Relaxed structures: Ti3VCN

In Ti3VCN, every Ti atom was replaced by Cr, Zr or W. Each began in the structure of Ti3VCN, and the atoms and the lattice relaxed within its symmetry.

Ti3VCN (Imm2), relaxed in r2SCAN (our DFT code):
{"group": "Imm2", "cell": {"a": 4.039, "b": 4.221, "c": 8.74}, "sites": [["C", "2b", 0, 0.5, 0.2489], ["N", "2a", 0, 0, 0.9999], ["Ti", "2a", 0, 0, 0.2332], ["Ti", "2b", 0, 0.5, 0.013], ["Ti", "2b", 0, 0.5, 0.4837], ["V", "2a", 0, 0, 0.7714]]}

Ti3VCN (Imm2), relaxed in PBEsol (our DFT code):
{"group": "Imm2", "cell": {"a": 4.023, "b": 4.189, "c": 8.663}, "sites": [["C", "2b", 0, 0.5, 0.2488], ["N", "2a", 0, 0, 0.9995], ["Ti", "2a", 0, 0, 0.2333], ["Ti", "2b", 0, 0.5, 0.0124], ["Ti", "2b", 0, 0.5, 0.4846], ["V", "2a", 0, 0, 0.7714]]}

Ti3VCN (Imm2), relaxed in MS-PBEl (VASP):
{"group": "Imm2", "cell": {"a": 4.051, "b": 4.242, "c": 8.749}, "sites": [["C", "2b", 0, 0.5, 0.2487], ["N", "2a", 0, 0, 0.9999], ["Ti", "2a", 0, 0, 0.2349], ["Ti", "2b", 0, 0.5, 0.0118], ["Ti", "2b", 0, 0.5, 0.4847], ["V", "2a", 0, 0, 0.77]]}

Ti3VCN (Imm2), relaxed in HSE06 (our DFT code):
{"group": "Imm2", "cell": {"a": 4.006, "b": 4.201, "c": 8.693}, "sites": [["C", "2b", 0, 0.5, 0.2488], ["N", "2a", 0, 0, 0], ["Ti", "2a", 0, 0, 0.233], ["Ti", "2b", 0, 0.5, 0.0135], ["Ti", "2b", 0, 0.5, 0.4826], ["V", "2a", 0, 0, 0.7721]]}

Ti3VCN (Imm2), relaxed in LDA (SIESTA):
{"group": "Imm2", "cell": {"a": 4.004, "b": 4.164, "c": 8.605}, "sites": [["C", "2b", 0, 0.5, 0.2488], ["N", "2a", 0, 0, 0.9995], ["Ti", "2a", 0, 0, 0.2338], ["Ti", "2b", 0, 0.5, 0.0119], ["Ti", "2b", 0, 0.5, 0.4853], ["V", "2a", 0, 0, 0.7706]]}

Cr3VCN (Imm2), relaxed in PBEsol (our DFT code):
{"group": "Imm2", "cell": {"a": 3.89, "b": 3.953, "c": 7.604}, "sites": [["C", "2b", 0, 0.5, 0.2475], ["Cr", "2a", 0, 0, 0.7548], ["Cr", "2b", 0, 0.5, 0.4979], ["Cr", "2b", 0, 0.5, 0.9983], ["N", "2a", 0, 0, 0], ["V", "2a", 0, 0, 0.2515]]}

Cr3VCN (Imm2), relaxed in HSE06 (our DFT code):
{"group": "Imm2", "cell": {"a": 3.894, "b": 3.953, "c": 7.349}, "sites": [["C", "2b", 0, 0.5, 0.2475], ["Cr", "2a", 0, 0, 0.7452], ["Cr", "2b", 0, 0.5, 0.5116], ["Cr", "2b", 0, 0.5, 0.9839], ["N", "2a", 0, 0, 0.9997], ["V", "2a", 0, 0, 0.2621]]}

Cr3VCN (Imm2), relaxed in LDA (SIESTA):
{"group": "Imm2", "cell": {"a": 3.878, "b": 3.936, "c": 7.482}, "sites": [["C", "2b", 0, 0.5, 0.2478], ["Cr", "2a", 0, 0, 0.7505], ["Cr", "2b", 0, 0.5, 0.5023], ["Cr", "2b", 0, 0.5, 0.995], ["N", "2a", 0, 0, 0.9997], ["V", "2a", 0, 0, 0.2547]]}

Zr3VCN (Imm2), relaxed in PBEsol (our DFT code):
{"group": "Imm2", "cell": {"a": 4.233, "b": 4.601, "c": 9.269}, "sites": [["C", "2b", 0, 0.5, 0.2487], ["N", "2a", 0, 0, 0.9958], ["V", "2a", 0, 0, 0.7753], ["Zr", "2a", 0, 0, 0.2353], ["Zr", "2b", 0, 0.5, 0.0103], ["Zr", "2b", 0, 0.5, 0.4845]]}

Zr3VCN (Imm2), relaxed in HSE06 (our DFT code):
{"group": "Imm2", "cell": {"a": 4.217, "b": 4.648, "c": 9.327}, "sites": [["C", "2b", 0, 0.5, 0.2489], ["N", "2a", 0, 0, 0.9951], ["V", "2a", 0, 0, 0.7759], ["Zr", "2a", 0, 0, 0.2355], ["Zr", "2b", 0, 0.5, 0.0121], ["Zr", "2b", 0, 0.5, 0.4826]]}

Zr3VCN (Imm2), relaxed in LDA (SIESTA):
{"group": "Imm2", "cell": {"a": 4.216, "b": 4.582, "c": 9.2}, "sites": [["C", "2b", 0, 0.5, 0.2487], ["N", "2a", 0, 0, 0.9956], ["V", "2a", 0, 0, 0.7746], ["Zr", "2a", 0, 0, 0.2361], ["Zr", "2b", 0, 0.5, 0.0094], ["Zr", "2b", 0, 0.5, 0.4857]]}

W3VCN (Imm2), relaxed in PBEsol (our DFT code):
{"group": "Imm2", "cell": {"a": 4.188, "b": 4.228, "c": 7.866}, "sites": [["C", "2b", 0, 0.5, 0.2487], ["N", "2a", 0, 0, 0.9977], ["V", "2a", 0, 0, 0.742], ["W", "2a", 0, 0, 0.2646], ["W", "2b", 0, 0.5, 0.5115], ["W", "2b", 0, 0.5, 0.9856]]}

W3VCN (Imm2), relaxed in MS-PBEl (VASP):
{"group": "Imm2", "cell": {"a": 4.215, "b": 4.245, "c": 7.876}, "sites": [["C", "2b", 0, 0.5, 0.2487], ["N", "2a", 0, 0, 0.9985], ["V", "2a", 0, 0, 0.7394], ["W", "2a", 0, 0, 0.2665], ["W", "2b", 0, 0.5, 0.5133], ["W", "2b", 0, 0.5, 0.9836]]}

W3VCN (Imm2), relaxed in HSE06 (our DFT code):
{"group": "Imm2", "cell": {"a": 4.197, "b": 4.225, "c": 7.842}, "sites": [["C", "2b", 0, 0.5, 0.2481], ["N", "2a", 0, 0, 0.9991], ["V", "2a", 0, 0, 0.7409], ["W", "2a", 0, 0, 0.2674], ["W", "2b", 0, 0.5, 0.5136], ["W", "2b", 0, 0.5, 0.981]]}

W3VCN (Imm2), relaxed in LDA (SIESTA):
{"group": "Imm2", "cell": {"a": 4.175, "b": 4.215, "c": 7.821}, "sites": [["C", "2b", 0, 0.5, 0.2489], ["N", "2a", 0, 0, 0.9974], ["V", "2a", 0, 0, 0.7407], ["W", "2a", 0, 0, 0.2655], ["W", "2b", 0, 0.5, 0.513], ["W", "2b", 0, 0.5, 0.9844]]}

Zr3VCN (Imm2), held on the lattice of Ti3VCN, relaxed in r2SCAN (our DFT code):
{"group": "Imm2", "cell": {"a": 4.039, "b": 4.221, "c": 8.742}, "sites": [["C", "2b", 0, 0.5, 0.2499], ["N", "2a", 0, 0, 0.9945], ["V", "2a", 0, 0, 0.7666], ["Zr", "2a", 0, 0, 0.2408], ["Zr", "2b", 0, 0.5, 0.0033], ["Zr", "2b", 0, 0.5, 0.4949]]}

Zr3VCN (Imm2), held on the lattice of Ti3VCN, relaxed in PBEsol (our DFT code):
{"group": "Imm2", "cell": {"a": 4.023, "b": 4.189, "c": 8.662}, "sites": [["C", "2b", 0, 0.5, 0.2497], ["N", "2a", 0, 0, 0.9938], ["V", "2a", 0, 0, 0.7666], ["Zr", "2a", 0, 0, 0.2413], ["Zr", "2b", 0, 0.5, 0.0024], ["Zr", "2b", 0, 0.5, 0.4962]]}

Zr3VCN (Imm2), held on the lattice of Ti3VCN, relaxed in HSE06 (our DFT code):
{"group": "Imm2", "cell": {"a": 4.006, "b": 4.201, "c": 8.693}, "sites": [["C", "2b", 0, 0.5, 0.25], ["N", "2a", 0, 0, 0.9945], ["V", "2a", 0, 0, 0.7674], ["Zr", "2a", 0, 0, 0.24], ["Zr", "2b", 0, 0.5, 0.0039], ["Zr", "2b", 0, 0.5, 0.4942]]}

Zr3VCN (Imm2), held on the lattice of Ti3VCN, relaxed in LDA (SIESTA):
{"group": "Imm2", "cell": {"a": 4.004, "b": 4.165, "c": 8.605}, "sites": [["C", "2b", 0, 0.5, 0.2497], ["N", "2a", 0, 0, 0.9934], ["V", "2a", 0, 0, 0.7658], ["Zr", "2a", 0, 0, 0.242], ["Zr", "2b", 0, 0.5, 0.0015], ["Zr", "2b", 0, 0.5, 0.4975]]}
